Relaxed structures: BiSe2

Hydrostatic pressure was applied to BiSe2. The atoms and the lattice relaxed at each pressure.

BiSe2 (P-1), relaxed in rVV10:
{"group": "P-1", "cell": {"a": 4.252, "b": 5.926, "c": 7.901, "alpha": 104.74, "beta": 103.08, "gamma": 96.7}, "sites": [["Bi", "2i", 0.1165, 0.2215, 0.3212], ["Se", "2i", 0.2687, 0.7123, 0.3921], ["Se", "2i", 0.4894, 0.2129, 0.0417]]}

BiSe2 (P-1), at 1 GPa, relaxed in rVV10:
{"group": "P-1", "cell": {"a": 4.131, "b": 5.852, "c": 7.956, "alpha": 103.22, "beta": 94.12, "gamma": 107.59}, "sites": [["Bi", "2i", 0.0909, 0.2009, 0.3266], ["Se", "2i", 0.3434, 0.7093, 0.3837], ["Se", "2i", 0.442, 0.7779, 0.9388]]}

BiSe2 (P-1), at 1 GPa, relaxed in r2SCAN+D3(BJ):
{"group": "P-1", "cell": {"a": 4.063, "b": 5.854, "c": 7.912, "alpha": 105.04, "beta": 91.28, "gamma": 109.52}, "sites": [["Bi", "2i", 0.0957, 0.1994, 0.327], ["Se", "2i", 0.3495, 0.704, 0.3878], ["Se", "2i", 0.4067, 0.7784, 0.9331]]}

BiSe2 (P-1), at 2 GPa, relaxed in rVV10:
{"group": "P-1", "cell": {"a": 4.094, "b": 5.778, "c": 7.869, "alpha": 102.73, "beta": 95.03, "gamma": 107.19}, "sites": [["Bi", "2i", 0.0852, 0.1963, 0.3256], ["Se", "2i", 0.342, 0.7093, 0.3811], ["Se", "2i", 0.4551, 0.7766, 0.9419]]}

BiSe2 (P-1), at 2 GPa, relaxed in r2SCAN+D3(BJ):
{"group": "P-1", "cell": {"a": 4.028, "b": 5.748, "c": 7.815, "alpha": 104.01, "beta": 93.59, "gamma": 108.36}, "sites": [["Bi", "2i", 0.0879, 0.195, 0.3261], ["Se", "2i", 0.3446, 0.7045, 0.385], ["Se", "2i", 0.4375, 0.7777, 0.937]]}

BiSe2 (P-1), at 3 GPa, relaxed in rVV10:
{"group": "P-1", "cell": {"a": 4.061, "b": 5.719, "c": 7.803, "alpha": 102.44, "beta": 95.63, "gamma": 106.98}, "sites": [["Bi", "2i", 0.0804, 0.192, 0.3249], ["Se", "2i", 0.3413, 0.709, 0.3789], ["Se", "2i", 0.4645, 0.7755, 0.944]]}

BiSe2 (P-1), at 3 GPa, relaxed in r2SCAN+D3(BJ):
{"group": "P-1", "cell": {"a": 3.997, "b": 5.683, "c": 7.743, "alpha": 103.49, "beta": 94.43, "gamma": 108.0}, "sites": [["Bi", "2i", 0.0834, 0.191, 0.3255], ["Se", "2i", 0.343, 0.7047, 0.3827], ["Se", "2i", 0.4495, 0.7769, 0.9395]]}

BiSe2 (P-1), at 4 GPa, relaxed in rVV10:
{"group": "P-1", "cell": {"a": 4.031, "b": 5.671, "c": 7.746, "alpha": 102.28, "beta": 96.06, "gamma": 106.81}, "sites": [["Bi", "2i", 0.0759, 0.1877, 0.3244], ["Se", "2i", 0.3408, 0.7082, 0.3768], ["Se", "2i", 0.4718, 0.7745, 0.9455]]}

BiSe2 (P-1), at 4 GPa, relaxed in r2SCAN+D3(BJ):
{"group": "P-1", "cell": {"a": 3.968, "b": 5.63, "c": 7.684, "alpha": 103.12, "beta": 95.01, "gamma": 107.76}, "sites": [["Bi", "2i", 0.0798, 0.1876, 0.3249], ["Se", "2i", 0.342, 0.7047, 0.3807], ["Se", "2i", 0.4579, 0.7761, 0.9415]]}
